Relaxed structures: ScGaAl2O6

One point defect at a time was put into ScGaAl2O6: Al vacancy (site 1 of 2); Ga-on-Sc antisite; H interstitial. The perfect cell has 40 atoms. Its lattice was held, and the atoms relaxed.

A neutral Al vacancy (site 1 of 2) in ScGaAl2O6 (R3), 40-atom cell, spin-polarized, relaxed in PBEsol (VASP):
{"group": "R3", "cell": {"a": 9.974, "c": 13.353}, "sites": [["Al", "3a", 0, 0, 0.8491], ["Al", "9b", 0.0007, 0.499, 0.6467], ["Al", "9b", 0.0085, 0.5045, 0.8498], ["Ga", "3a", 0, 0, 0.1384], ["Ga", "9b", 0.0124, 0.5102, 0.1447], ["O", "9b", 0.0051, 0.3375, 0.2517], ["O", "9b", 0.0066, 0.8118, 0.576], ["O", "9b", 0.0213, 0.1852, 0.0828], ["O", "9b", 0.0264, 0.6889, 0.0796], ["O", "9b", 0.1599, 0.0209, 0.7648], ["O", "9b", 0.1623, 0.473, 0.0846], ["O", "9b", 0.1624, 0.1558, 0.2456], ["O", "9b", 0.1656, 0.165, 0.9223], ["Sc", "3a", 0, 0, 0.3524], ["Sc", "9b", 0.0248, 0.5103, 0.3562]]}

A neutral Ga-on-Sc antisite in ScGaAl2O6 (R3), 40-atom cell, relaxed in PBEsol (VASP):
{"group": "R3", "cell": {"a": 9.974, "c": 13.353}, "sites": [["Al", "3a", 0, 0, 0.6458], ["Al", "3a", 0, 0, 0.8523], ["Al", "9b", 0.1665, 0.8321, 0.1856], ["Al", "9b", 0.1676, 0.3364, 0.9792], ["Ga", "3a", 0, 0, 0.1481], ["Ga", "3a", 0, 0, 0.3566], ["Ga", "9b", 0.0026, 0.5013, 0.1457], ["O", "9b", 0.0063, 0.3337, 0.5807], ["O", "9b", 0.0064, 0.8348, 0.5822], ["O", "9b", 0.0285, 0.6862, 0.0852], ["O", "9b", 0.0293, 0.1882, 0.0846], ["O", "9b", 0.1492, 0.0109, 0.7508], ["O", "9b", 0.1581, 0.1579, 0.2499], ["O", "9b", 0.1635, 0.67, 0.582], ["O", "9b", 0.1647, 0.4806, 0.0817], ["Sc", "9b", 0.1661, 0.8325, 0.6914]]}

A neutral H interstitial in ScGaAl2O6 (R3), 40-atom cell, spin-polarized, relaxed in PBEsol (VASP):
41
Lattice="4.9872 2.8793 -4.451 0 5.7587 4.451 4.9872 -2.8793 4.451" pbc="T T T"
Al 4.959 2.83 -2.457
O 5.68 1.545 -1.154
O 3.578 2.912 -1.058
O 5.731 4.08 -1.096
Sc 4.965 5.816 -0.351
Sc 7.515 1.422 -0.294
Sc 2.453 1.441 -0.08
H 4.91 0.966 0.085
Al 5.042 3.007 0.276
O 4.43 1.298 0.923
O 1.605 -0.08 1.127
O 6.683 2.846 1.124
O 1.597 2.977 1.123
O 6.574 5.731 1.121
O 4.151 7.11 1.144
O 6.729 0.017 1.184
O 9.078 1.445 1.193
O 4.173 4.36 1.163
Al 7.469 4.313 2.003
Al 2.464 4.355 2.017
Al 5.052 -0.073 2.088
Ga 4.957 5.716 2.45
Ga 7.498 1.39 2.549
Ga 2.457 1.446 2.618
O 5.752 1.223 3.306
O 1.055 4.408 3.331
O 5.632 -1.288 3.408
O 3.582 0.072 3.371
O 8.089 3.02 3.352
O 3.145 3.081 3.37
O 6.043 4.41 3.351
O 3.274 5.546 3.372
O 8.269 5.489 3.361
Sc 4.995 2.887 4.159
Al 4.95 0.024 4.782
Al 2.493 4.3 4.757
Al 7.468 4.31 4.761
O 4.165 1.5 5.611
O 6.574 2.921 5.618
O 4.172 4.262 5.648
Ga 4.986 2.892 6.98
